Relaxed structures: BaCu2S2

In BaCu2S2, one Ba atom in 5 was replaced by Sr or La. All runs used one cell of 25 atoms, in which the atoms and the lattice relaxed.

Sr substituting for Ba in BaCu2S2 (I4/mmm), 1 in 5, relaxed in r2SCAN (VASP):
{"group": "I4/m", "cell": {"a": 8.647, "c": 12.617}, "sites": [["Ba", "8h", 0.1014, 0.3001, 0.5], ["Cu", "4d", 0, 0.5, 0.25], ["Cu", "16i", 0.1012, 0.7994, 0.251], ["S", "4e", 0, 0, 0.3605], ["S", "16i", 0.0977, 0.2973, 0.1385], ["Sr", "2a", 0, 0, 0]]}

Sr substituting for Ba in BaCu2S2 (I4/mmm), 1 in 5, relaxed in PBEsol (VASP):
{"group": "I4/m", "cell": {"a": 8.543, "c": 12.387}, "sites": [["Ba", "8h", 0.1014, 0.3001, 0.5], ["Cu", "4d", 0, 0.5, 0.25], ["Cu", "16i", 0.1008, 0.7995, 0.251], ["S", "4e", 0, 0, 0.3619], ["S", "16i", 0.0979, 0.2976, 0.1374], ["Sr", "2a", 0, 0, 0]]}

La substituting for Ba in BaCu2S2 (I4/mmm), 1 in 5, spin-polarized, relaxed in r2SCAN (VASP):
{"group": "I4/m", "cell": {"a": 8.61, "c": 12.592}, "sites": [["Ba", "8h", 0.1018, 0.2993, 0.5], ["Cu", "4d", 0, 0.5, 0.25], ["Cu", "16i", 0.1024, 0.7992, 0.2515], ["La", "2a", 0, 0, 0], ["S", "4e", 0, 0, 0.3608], ["S", "16i", 0.0957, 0.295, 0.1376]]}

La substituting for Ba in BaCu2S2 (I4/mmm), 1 in 5, spin-polarized, relaxed in PBEsol (VASP):
{"group": "I4/m", "cell": {"a": 8.503, "c": 12.336}, "sites": [["Ba", "8h", 0.1001, 0.2987, 0.5], ["Cu", "4d", 0, 0.5, 0.25], ["Cu", "16i", 0.1021, 0.7991, 0.2512], ["La", "2a", 0, 0, 0], ["S", "4e", 0, 0, 0.362], ["S", "16i", 0.0959, 0.2949, 0.1357]]}
